Relaxed structures: VPtGe

In VPtGe, every V atom was replaced by Ti or Ta. Each began in the structure of VPtGe, and the atoms and the lattice relaxed within its symmetry.

VPtGe (P21/m), relaxed in r2SCAN+SOC (our DFT code):
{"group": "P2_1/m", "cell": {"a": 3.994, "b": 3.427, "c": 6.435, "beta": 99.99}, "sites": [["Ge", "2e", 0.3294, 0.25, 0.8047], ["Pt", "2e", 0.1791, 0.25, 0.1686], ["V", "2e", 0.2474, 0.75, 0.4956]]}

VPtGe (P21/m), relaxed in MS-PBEl (VASP):
{"group": "P2_1/m", "cell": {"a": 3.986, "b": 3.428, "c": 6.416, "beta": 100.35}, "sites": [["Ge", "2e", 0.3288, 0.25, 0.8066], ["Pt", "2e", 0.1756, 0.25, 0.169], ["V", "2e", 0.2471, 0.75, 0.4955]]}

VPtGe (P21/m), relaxed in HSE06 (our DFT code):
{"group": "P2_1/m", "cell": {"a": 3.987, "b": 3.393, "c": 6.447, "beta": 100.07}, "sites": [["Ge", "2e", 0.3319, 0.25, 0.8044], ["Pt", "2e", 0.1761, 0.25, 0.1661], ["V", "2e", 0.2489, 0.75, 0.4944]]}

VPtGe (P21/m), relaxed in HISS+SOC (our DFT code):
{"group": "P2_1/m", "cell": {"a": 3.95, "b": 3.388, "c": 6.423, "beta": 99.67}, "sites": [["Ge", "2e", 0.3333, 0.25, 0.8035], ["Pt", "2e", 0.1748, 0.25, 0.1638], ["V", "2e", 0.2484, 0.75, 0.4946]]}

VPtGe (P21/m), relaxed in LDA (SIESTA):
{"group": "P2_1/m", "cell": {"a": 3.982, "b": 3.363, "c": 6.393, "beta": 100.41}, "sites": [["Ge", "2e", 0.3296, 0.25, 0.8056], ["Pt", "2e", 0.1759, 0.25, 0.1717], ["V", "2e", 0.2471, 0.75, 0.4969]]}

TiPtGe (P21/m), relaxed in PBEsol (our DFT code):
{"group": "P2_1/m", "cell": {"a": 4.021, "b": 3.578, "c": 6.443, "beta": 100.28}, "sites": [["Ge", "2e", 0.3349, 0.25, 0.8108], ["Pt", "2e", 0.1766, 0.25, 0.1685], ["Ti", "2e", 0.2478, 0.75, 0.4922]]}

TiPtGe (P21/m), relaxed in HISS+SOC (our DFT code):
{"group": "P2_1/m", "cell": {"a": 4.052, "b": 3.626, "c": 6.344, "beta": 100.52}, "sites": [["Ge", "2e", 0.3398, 0.25, 0.8104], ["Pt", "2e", 0.1804, 0.25, 0.1654], ["Ti", "2e", 0.2464, 0.75, 0.4899]]}

TaPtGe (P21/m), relaxed in r2SCAN+SOC (our DFT code):
{"group": "P2_1/m", "cell": {"a": 4.256, "b": 3.528, "c": 6.571, "beta": 100.64}, "sites": [["Ge", "2e", 0.339, 0.25, 0.818], ["Pt", "2e", 0.1784, 0.25, 0.1608], ["Ta", "2e", 0.2467, 0.75, 0.4938]]}

TaPtGe (P21/m), relaxed in MS-PBEl (VASP):
{"group": "P2_1/m", "cell": {"a": 4.242, "b": 3.502, "c": 6.563, "beta": 100.93}, "sites": [["Ge", "2e", 0.3368, 0.25, 0.8204], ["Pt", "2e", 0.1737, 0.25, 0.1627], ["Ta", "2e", 0.2475, 0.75, 0.4948]]}

TaPtGe (P21/m), relaxed in HSE06 (our DFT code):
{"group": "P2_1/m", "cell": {"a": 4.255, "b": 3.513, "c": 6.571, "beta": 100.99}, "sites": [["Ge", "2e", 0.3434, 0.25, 0.8192], ["Pt", "2e", 0.1764, 0.25, 0.1585], ["Ta", "2e", 0.2468, 0.75, 0.4927]]}

TaPtGe (P21/m), relaxed in HISS+SOC (our DFT code):
{"group": "P2_1/m", "cell": {"a": 4.239, "b": 3.51, "c": 6.52, "beta": 100.97}, "sites": [["Ge", "2e", 0.3461, 0.25, 0.8185], ["Pt", "2e", 0.1765, 0.25, 0.1561], ["Ta", "2e", 0.2467, 0.75, 0.4925]]}

TaPtGe (P21/m), relaxed in LDA (SIESTA):
{"group": "P2_1/m", "cell": {"a": 4.216, "b": 3.456, "c": 6.561, "beta": 100.66}, "sites": [["Ge", "2e", 0.3352, 0.25, 0.8206], ["Pt", "2e", 0.1723, 0.25, 0.1665], ["Ta", "2e", 0.248, 0.75, 0.4966]]}

TiPtGe (P21/m), held on the lattice of VPtGe, relaxed in r2SCAN (our DFT code):
{"group": "P2_1/m", "cell": {"a": 3.998, "b": 3.424, "c": 6.445, "beta": 100.04}, "sites": [["Ge", "2e", 0.3335, 0.25, 0.8098], ["Pt", "2e", 0.1779, 0.25, 0.1659], ["Ti", "2e", 0.2476, 0.75, 0.4921]]}

TiPtGe (P21/m), held on the lattice of VPtGe, relaxed in PBEsol (our DFT code):
{"group": "P2_1/m", "cell": {"a": 4.0, "b": 3.382, "c": 6.421, "beta": 100.45}, "sites": [["Ge", "2e", 0.3358, 0.25, 0.8109], ["Pt", "2e", 0.1741, 0.25, 0.1663], ["Ti", "2e", 0.2476, 0.75, 0.4928]]}

TiPtGe (P21/m), held on the lattice of VPtGe, relaxed in HISS+SOC (our DFT code):
{"group": "P2_1/m", "cell": {"a": 3.951, "b": 3.391, "c": 6.42, "beta": 99.66}, "sites": [["Ge", "2e", 0.3359, 0.25, 0.8081], ["Pt", "2e", 0.1765, 0.25, 0.1625], ["Ti", "2e", 0.2471, 0.75, 0.4907]]}
